Relaxed structures: Y6ScGaN8

A uniaxial stress strained Y6ScGaN8 along [001]. Positive strain is tensile. Indices refer to the conventional cell of the ordered crystal (C2/m). On the hexagonal axes of the simpler crystal in which Sc and Ga aren't told apart, [001] is of the type <10-10>. The atoms and the rest of the lattice relaxed, so that the only stress is the imposed one.

Y6ScGaN8 (C2/m), relaxed in PBE (VASP):
{"group": "C2/m", "cell": {"a": 22.097, "b": 3.381, "c": 5.93, "beta": 96.03}, "sites": [["Ga", "2a", 0, 0, 0], ["N", "4i", 0.0548, 0.5, 0.1768], ["N", "4i", 0.0587, 0, 0.6701], ["N", "4i", 0.185, 0, 0.0582], ["N", "4i", 0.1851, 0.5, 0.5568], ["Sc", "2d", 0, 0.5, 0.5], ["Y", "4i", 0.1193, 0.5, 0.8681], ["Y", "4i", 0.1203, 0, 0.3663], ["Y", "4i", 0.2498, 0, 0.7501]]}

Y6ScGaN8 (C2/m), -1% uniaxial strain along [001], relaxed in PBE (VASP):
{"group": "C2/m", "cell": {"a": 22.116, "b": 3.393, "c": 5.871, "beta": 95.74}, "sites": [["Ga", "2a", 0, 0, 0], ["N", "4i", 0.0551, 0.5, 0.1799], ["N", "4i", 0.0582, 0, 0.6742], ["N", "4i", 0.185, 0, 0.0593], ["N", "4i", 0.185, 0.5, 0.5583], ["Sc", "2d", 0, 0.5, 0.5], ["Y", "4i", 0.1193, 0.5, 0.8698], ["Y", "4i", 0.1203, 0, 0.3677], ["Y", "4i", 0.2498, 0, 0.75]]}

Y6ScGaN8 (C2/m), -0.5% uniaxial strain along [001], relaxed in PBE (VASP):
{"group": "C2/m", "cell": {"a": 22.106, "b": 3.387, "c": 5.901, "beta": 95.88}, "sites": [["Ga", "2a", 0, 0, 0], ["N", "4i", 0.0549, 0.5, 0.1783], ["N", "4i", 0.0584, 0, 0.6721], ["N", "4i", 0.185, 0, 0.0587], ["N", "4i", 0.1851, 0.5, 0.5575], ["Sc", "2d", 0, 0.5, 0.5], ["Y", "4i", 0.1193, 0.5, 0.8689], ["Y", "4i", 0.1203, 0, 0.367], ["Y", "4i", 0.2498, 0, 0.7501]]}

Y6ScGaN8 (C2/m), +0.5% uniaxial strain along [001], relaxed in PBE (VASP):
{"group": "C2/m", "cell": {"a": 22.088, "b": 3.376, "c": 5.96, "beta": 96.18}, "sites": [["Ga", "2a", 0, 0, 0], ["N", "4i", 0.0547, 0.5, 0.1754], ["N", "4i", 0.0589, 0, 0.6681], ["N", "4i", 0.185, 0, 0.0577], ["N", "4i", 0.1851, 0.5, 0.5562], ["Sc", "2d", 0, 0.5, 0.5], ["Y", "4i", 0.1193, 0.5, 0.8674], ["Y", "4i", 0.1204, 0, 0.3657], ["Y", "4i", 0.2498, 0, 0.7501]]}

Y6ScGaN8 (C2/m), +1% uniaxial strain along [001], relaxed in PBE (VASP):
{"group": "C2/m", "cell": {"a": 22.081, "b": 3.371, "c": 5.99, "beta": 96.33}, "sites": [["Ga", "2a", 0, 0, 0], ["N", "4i", 0.0546, 0.5, 0.1741], ["N", "4i", 0.0591, 0, 0.6663], ["N", "4i", 0.185, 0, 0.0573], ["N", "4i", 0.1851, 0.5, 0.5555], ["Sc", "2d", 0, 0.5, 0.5], ["Y", "4i", 0.1193, 0.5, 0.8667], ["Y", "4i", 0.1204, 0, 0.3651], ["Y", "4i", 0.2498, 0, 0.7501]]}

Y6ScGaN8 (C2/m), +1% uniaxial strain along [001], other dimensions held, relaxed in PBE (VASP):
{"group": "C2/m", "cell": {"a": 22.099, "b": 3.381, "c": 5.99, "beta": 96.09}, "sites": [["Ga", "2a", 0, 0, 0], ["N", "4i", 0.0547, 0.5, 0.1751], ["N", "4i", 0.059, 0, 0.6675], ["N", "4i", 0.185, 0, 0.0576], ["N", "4i", 0.1851, 0.5, 0.5559], ["Sc", "2d", 0, 0.5, 0.5], ["Y", "4i", 0.1192, 0.5, 0.8672], ["Y", "4i", 0.1204, 0, 0.3656], ["Y", "4i", 0.2497, 0, 0.7501]]}
